Relaxed structures: WMoTe4

One point defect at a time was put into strained WMoTe4: Mo vacancy; Mo-on-W antisite; Te interstitial. The perfect cell has 24 atoms. Its lattice was held, and the atoms relaxed.

A neutral Mo vacancy in WMoTe4 (P-6m2), under -1.5% of biaxial strain in the (0001) plane, 24-atom cell, relaxed in rev-vdW-DF2 (VASP):
{"group": "P-6m2", "cell": {"a": 6.993, "c": 14.171}, "sites": [["Mo", "3j", 0.5076, 0.0151, 0], ["Te", "2g", 0, 0, 0.37], ["Te", "2i", "2/3", "1/3", 0.134], ["Te", "6n", 0.0003, 0.5001, 0.3702], ["Te", "6n", 0.162, 0.324, 0.1252], ["W", "1f", "2/3", "1/3", 0.5], ["W", "3k", 0.1664, 0.3329, 0.5]]}

A neutral Mo-on-W antisite in WMoTe4 (P-6m2), under -1.5% of biaxial strain in the (0001) plane, 24-atom cell, relaxed in rev-vdW-DF2 (VASP):
{"group": "P-6m2", "cell": {"a": 6.993, "c": 14.171}, "sites": [["Mo", "1b", 0, 0, 0.5], ["Mo", "1c", "1/3", "2/3", 0], ["Mo", "3j", 0.3334, 0.1667, 0], ["Te", "2g", 0, 0, 0.1291], ["Te", "2h", "1/3", "2/3", 0.3706], ["Te", "6n", 0.3326, 0.1663, 0.3703], ["Te", "6n", 0.5, 0, 0.1291], ["W", "3k", 0.5005, 0.001, 0.5]]}

A neutral Te interstitial in WMoTe4 (P-6m2), under -1.5% of biaxial strain in the (0001) plane, 24-atom cell, relaxed in rev-vdW-DF2 (VASP):
{"group": "P3m1", "cell": {"a": 6.993, "c": 14.171}, "sites": [["Mo", "1c", "2/3", "1/3", 0.9702], ["Mo", "3d", 0.1691, 0.3381, 0.9788], ["Te", "1a", 0, 0, 0.2489], ["Te", "1b", "1/3", "2/3", 0.112], ["Te", "1b", "1/3", "2/3", 0.8502], ["Te", "1c", "2/3", "1/3", 0.3864], ["Te", "1c", "2/3", "1/3", 0.6511], ["Te", "3d", 0.1636, 0.3272, 0.6504], ["Te", "3d", 0.1731, 0.3461, 0.3981], ["Te", "3d", 0.3287, 0.1644, 0.8507], ["Te", "3d", 0.3439, 0.172, 0.1011], ["W", "1b", "1/3", "2/3", 0.5307], ["W", "3d", 0.3403, 0.1702, 0.5209]]}
